Relaxed structures: ZrIn3

Superlattices of ZrIn3 and HfIn3 were built with (001) interfaces. Each has n planes of Zr and then n of Hf, and n was varied. Each stands free: its atoms and lattice relaxed, so the two kinds of layer share one in-plane lattice. The two pure crystals are given unstrained, in the same structure.

ZrIn3 (I4/mmm), relaxed in r2SCAN (VASP):
{"group": "I4/mmm", "cell": {"a": 4.327, "c": 19.077}, "sites": [["In", "4c", 0, 0.5, 0], ["In", "4d", 0, 0.5, 0.25], ["In", "4e", 0, 0, 0.3763], ["Zr", "4e", 0, 0, 0.119]]}

ZrIn3 (I4/mmm), relaxed in PBEsol (GPAW):
{"group": "I4/mmm", "cell": {"a": 4.276, "c": 18.823}, "sites": [["In", "4c", 0, 0.5, 0], ["In", "4d", 0, 0.5, 0.25], ["In", "4e", 0, 0, 0.376], ["Zr", "4e", 0, 0, 0.119]]}

HfZrIn6 (I4mm), 1 + 1 superlattice, relaxed in r2SCAN (VASP):
{"group": "I4mm", "cell": {"a": 4.318, "c": 19.016}, "sites": [["Hf", "2a", 0, 0, 0.1195], ["In", "2a", 0, 0, 0.3762], ["In", "2a", 0, 0, 0.6236], ["In", "4b", 0, 0.5, 0.0008], ["In", "4b", 0, 0.5, 0.2491], ["Zr", "2a", 0, 0, 0.8808]]}

HfZrIn6 (I4mm), 1 + 1 superlattice, relaxed in PBEsol (GPAW):
{"group": "I4mm", "cell": {"a": 4.274, "c": 18.789}, "sites": [["Hf", "2a", 0, 0, 0.1195], ["In", "2a", 0, 0, 0.3759], ["In", "2a", 0, 0, 0.6238], ["In", "4b", 0, 0.5, 0.0005], ["In", "4b", 0, 0.5, 0.2495], ["Zr", "2a", 0, 0, 0.8809]]}

HfZrIn6 (P4/nmm), 2 + 2 superlattice, relaxed in PBEsol (GPAW):
{"group": "P4/nmm", "origin": 2, "cell": {"a": 4.27, "c": 18.825}, "sites": [["Hf", "2c", 0.25, 0.25, 0.37], ["In", "2a", 0.25, 0.75, 0], ["In", "2b", 0.25, 0.75, 0.5], ["In", "2c", 0.25, 0.25, 0.6259], ["In", "2c", 0.25, 0.25, 0.8738], ["In", "4f", 0.25, 0.75, 0.2509], ["Zr", "2c", 0.25, 0.25, 0.1313]]}

HfIn3 (I4/mmm), relaxed in PBEsol (GPAW):
{"group": "I4/mmm", "cell": {"a": 4.273, "c": 18.742}, "sites": [["Hf", "4e", 0, 0, 0.1197], ["In", "4c", 0, 0.5, 0], ["In", "4d", 0, 0.5, 0.25], ["In", "4e", 0, 0, 0.376]]}
